Computed properties of CrFe3Si4 (R3)

CrFe3Si4 was derived from CrCo3Si4 (R3; itself made from CoSi by substitution) by replacing Co by Fe.

How was it computed?
The geometry is from PBEsol (420 eV cutoff) under symmetry constraints. Single-point runs followed with r2SCAN. Values from the machine-learned potential PET-OMat-S follow a separate relaxation.

Computing times, on virtual CPUs of a shared Intel Xeon (Granite Rapids) server
Method | k-points | One run
PBEsol | 8×8×8 | 3.6 min on 2 CPUs
r2SCAN | 8×8×8 | 8.7 min on 1 CPU
PET-OMat-S | n/a | under 1 s on 1 CPU
One run is the wall time to compute the 8-atom cell from scratch, at fixed geometry with those k-points, plus any analysis of its bands, orbitals and charges, which differs between methods.

The density of states is a broadened average over interpolated bands, and can be 20% or more from the value at the Fermi level itself. Bulk CrFe3Si4 was computed with parallel spins. At its relaxed geometry under PBEsol, the lower of two antiparallel starts ends within 15 meV per magnetic atom, so the true order is left open.

Where are the atoms?
The crystal is trigonal (R3). Its primitive cell in extended XYZ format, in Å:
8
Lattice="3.1358 -1.8105 -2.576 -3.1358 -1.8105 -2.576 0 3.6209 -2.576" pbc="T T T"
Si -0.597 -1.443 -4.732
Si -0.951 1.238 -4.732
Si 1.548 0.204 -4.732
Si 0 0 -1.253
Cr 0 0 -6.672
Fe 0.717 1.429 -2.93
Fe 0.879 -1.335 -2.93
Fe -1.596 -0.094 -2.93

What does the calculation predict?
Property | PBEsol | PET-OMat-S | r2SCAN
Formation energy (eV/atom) | −0.554 | −0.435 | n/a
Spin moment per atom (μB) | 0.17 | n/a | 0.69
Volume per atom (Å³) | 10.97 | 11.34 | n/a
Bulk modulus (GPa) | n/a | 193 | n/a
Density of states at E_F (states/eV per atom) | 0.76 | n/a | 0.61

It has no band gap in PBEsol, and the states at the Fermi level are mainly Fe d and Cr d.

What is known of its stability?
At 0 K, PET-OMat-S finds no imaginary vibration in a supercell of 64 atoms.